Relaxed structures: TiO2

In TiO2, a fraction x of the Ti atoms was replaced by Zr. Every composition used one cell of 12 atoms with 4 of these sites, and the atoms and the lattice relaxed.

TiO2 (Pnma), relaxed in r2SCAN (VASP):
{"group": "Pnma", "cell": {"a": 9.439, "b": 2.967, "c": 4.879}, "sites": [["O", "4c", 0.0273, 0.75, 0.2067], ["O", "4c", 0.2341, 0.75, 0.8724], ["Ti", "4c", 0.1365, 0.25, 0.0785]]}

TiO2 (Pnma), relaxed in LDA (VASP):
{"group": "Pnma", "cell": {"a": 9.243, "b": 2.926, "c": 4.822}, "sites": [["O", "4c", 0.0214, 0.75, 0.2116], ["O", "4c", 0.2376, 0.75, 0.8918], ["Ti", "4c", 0.1352, 0.25, 0.092]]}

TiO2 (Pnma), relaxed in vdW-DF-cx (SIESTA):
{"group": "Pnma", "cell": {"a": 9.311, "b": 2.957, "c": 4.875}, "sites": [["O", "4c", 0.0199, 0.75, 0.214], ["O", "4c", 0.239, 0.75, 0.8996], ["Ti", "4c", 0.1348, 0.25, 0.0997]]}

ZrTi3O8 (Pm), relaxed in r2SCAN (VASP):
{"group": "Pm", "cell": {"a": 4.951, "b": 3.05, "c": 9.62, "beta": 91.21}, "sites": [["O", "1a", 0.2085, 0, 0.9606], ["O", "1a", 0.2965, 0, 0.4754], ["O", "1a", 0.6208, 0, 0.2766], ["O", "1a", 0.871, 0, 0.7602], ["O", "1b", 0.1428, 0.5, 0.2389], ["O", "1b", 0.3688, 0.5, 0.7328], ["O", "1b", 0.6951, 0.5, 0.5345], ["O", "1b", 0.7973, 0.5, 0.0126], ["Ti", "1a", 0.5675, 0, 0.6403], ["Ti", "1b", 0.0769, 0.5, 0.8573], ["Ti", "1b", 0.4307, 0.5, 0.3736], ["Zr", "1a", 0.9241, 0, 0.1373]]}

ZrTi3O8 (Pm), relaxed in PBEsol (GPAW):
{"group": "Pm", "cell": {"a": 4.956, "b": 3.035, "c": 9.633, "beta": 90.99}, "sites": [["O", "1a", 0.2018, 0, 0.9559], ["O", "1a", 0.301, 0, 0.4703], ["O", "1a", 0.6461, 0, 0.28], ["O", "1a", 0.8471, 0, 0.7644], ["O", "1b", 0.1672, 0.5, 0.2345], ["O", "1b", 0.3451, 0.5, 0.7284], ["O", "1b", 0.6919, 0.5, 0.5387], ["O", "1b", 0.7999, 0.5, 0.0193], ["Ti", "1a", 0.5477, 0, 0.6405], ["Ti", "1b", 0.0558, 0.5, 0.8568], ["Ti", "1b", 0.4508, 0.5, 0.3726], ["Zr", "1a", 0.9455, 0, 0.1384]]}

ZrTi3O8 (Pm), relaxed in HSE06 (VASP):
{"group": "Pm", "cell": {"a": 4.967, "b": 3.043, "c": 9.634, "beta": 90.99}, "sites": [["O", "1a", 0.1979, 0, 0.9531], ["O", "1a", 0.3055, 0, 0.4695], ["O", "1a", 0.6469, 0, 0.2807], ["O", "1a", 0.8442, 0, 0.764], ["O", "1b", 0.1699, 0.5, 0.2353], ["O", "1b", 0.3428, 0.5, 0.7281], ["O", "1b", 0.6869, 0.5, 0.5402], ["O", "1b", 0.8047, 0.5, 0.0198], ["Ti", "1a", 0.5467, 0, 0.6415], ["Ti", "1b", 0.0548, 0.5, 0.8556], ["Ti", "1b", 0.452, 0.5, 0.373], ["Zr", "1a", 0.9477, 0, 0.1393]]}

ZrTiO4 (Pmc21), unstable to distortion according to a learned potential, relaxed in r2SCAN (VASP):
{"group": "Pmc2_1", "cell": {"a": 3.133, "b": 5.032, "c": 9.883}, "sites": [["O", "2a", 0, 0.0848, 0.2777], ["O", "2a", 0, 0.4435, 0.4539], ["O", "2b", 0.5, 0.0648, 0.5309], ["O", "2b", 0.5, 0.4412, 0.729], ["Ti", "2b", 0.5, 0.283, 0.3658], ["Zr", "2a", 0, 0.2233, 0.6427]]}

ZrTiO4 (Pmc21), unstable to distortion according to a learned potential, relaxed in PBEsol (GPAW):
{"group": "Pmc2_1", "cell": {"a": 3.114, "b": 5.038, "c": 9.811}, "sites": [["O", "2a", 0, 0.0712, 0.2791], ["O", "2a", 0, 0.4387, 0.4518], ["O", "2b", 0.5, 0.0664, 0.5343], ["O", "2b", 0.5, 0.4535, 0.7267], ["Ti", "2b", 0.5, 0.2704, 0.3654], ["Zr", "2a", 0, 0.2353, 0.6428]]}

ZrTiO4 (Pmc21), unstable to distortion according to a learned potential, relaxed in LDA (VASP):
{"group": "Pmc2_1", "cell": {"a": 3.107, "b": 4.922, "c": 9.749}, "sites": [["O", "2a", 0, 0.0267, 0.2888], ["O", "2a", 0, 0.4295, 0.4421], ["O", "2b", 0.5, 0.072, 0.5434], ["O", "2b", 0.5, 0.4964, 0.217], ["Ti", "2b", 0.5, 0.2351, 0.3659], ["Zr", "2a", 0, 0.2726, 0.6428]]}

ZrTiO4 (Pmc21), unstable to distortion according to a learned potential, relaxed in HSE06 (VASP):
{"group": "Pmc2_1", "cell": {"a": 3.123, "b": 5.064, "c": 9.811}, "sites": [["O", "2a", 0, 0.0824, 0.2773], ["O", "2a", 0, 0.4382, 0.4526], ["O", "2b", 0.5, 0.0696, 0.5317], ["O", "2b", 0.5, 0.4433, 0.7295], ["Ti", "2b", 0.5, 0.2795, 0.3654], ["Zr", "2a", 0, 0.227, 0.6435]]}

Zr3TiO8 (Pm), unstable to distortion according to a learned potential, relaxed in r2SCAN (VASP):
{"group": "Pm", "cell": {"a": 5.076, "b": 3.216, "c": 10.046, "beta": 90.9}, "sites": [["O", "1a", 0.1728, 0, 0.0364], ["O", "1a", 0.3236, 0, 0.5538], ["O", "1a", 0.7358, 0, 0.7251], ["O", "1a", 0.7775, 0, 0.2143], ["O", "1b", 0.2095, 0.5, 0.7883], ["O", "1b", 0.2808, 0.5, 0.2773], ["O", "1b", 0.6818, 0.5, 0.4566], ["O", "1b", 0.8238, 0.5, 0.9399], ["Ti", "1a", 0.0067, 0, 0.8616], ["Zr", "1a", 0.4948, 0, 0.3642], ["Zr", "1b", 0.5076, 0.5, 0.6502], ["Zr", "1b", 0.9853, 0.5, 0.1322]]}

Zr3TiO8 (Pm), unstable to distortion according to a learned potential, relaxed in PBEsol (GPAW):
{"group": "Pm", "cell": {"a": 5.089, "b": 3.192, "c": 9.95, "beta": 90.8}, "sites": [["O", "1a", 0.1738, 0, 0.0366], ["O", "1a", 0.3233, 0, 0.5529], ["O", "1a", 0.7308, 0, 0.7258], ["O", "1a", 0.7812, 0, 0.2155], ["O", "1b", 0.2063, 0.5, 0.7866], ["O", "1b", 0.2841, 0.5, 0.2766], ["O", "1b", 0.6814, 0.5, 0.457], ["O", "1b", 0.8241, 0.5, 0.9413], ["Ti", "1a", 0.0057, 0, 0.8615], ["Zr", "1a", 0.4956, 0, 0.3639], ["Zr", "1b", 0.5063, 0.5, 0.6496], ["Zr", "1b", 0.9872, 0.5, 0.1327]]}

Zr3TiO8 (Pm), unstable to distortion according to a learned potential, relaxed in HSE06 (VASP):
{"group": "Pm", "cell": {"a": 5.118, "b": 3.204, "c": 9.994, "beta": 90.93}, "sites": [["O", "1a", 0.1718, 0, 0.0332], ["O", "1a", 0.3238, 0, 0.5508], ["O", "1a", 0.7184, 0, 0.7295], ["O", "1a", 0.7948, 0, 0.2177], ["O", "1b", 0.1933, 0.5, 0.7844], ["O", "1b", 0.2976, 0.5, 0.274], ["O", "1b", 0.6819, 0.5, 0.4596], ["O", "1b", 0.8243, 0.5, 0.9425], ["Ti", "1a", 0.9946, 0, 0.8612], ["Zr", "1a", 0.5068, 0, 0.3638], ["Zr", "1b", 0.4953, 0.5, 0.6506], ["Zr", "1b", 0.9975, 0.5, 0.1327]]}

ZrO2 (Pnma), relaxed in r2SCAN (VASP):
{"group": "Pnma", "cell": {"a": 10.166, "b": 3.283, "c": 5.171}, "sites": [["O", "4c", 0.0528, 0.75, 0.1685], ["O", "4c", 0.2161, 0.75, 0.763], ["Zr", "4c", 0.1398, 0.25, 0.9769]]}

ZrO2 (Pnma), relaxed in PBEsol (GPAW):
{"group": "Pnma", "cell": {"a": 10.047, "b": 3.256, "c": 5.184}, "sites": [["O", "4c", 0.0531, 0.75, 0.1677], ["O", "4c", 0.2162, 0.75, 0.763], ["Zr", "4c", 0.1402, 0.25, 0.9761]]}

ZrO2 (Pnma), relaxed in vdW-DF-cx (SIESTA):
{"group": "Pnma", "cell": {"a": 10.202, "b": 3.272, "c": 5.085}, "sites": [["O", "4c", 0.0535, 0.75, 0.1746], ["O", "4c", 0.2137, 0.75, 0.7558], ["Zr", "4c", 0.1384, 0.25, 0.9719]]}
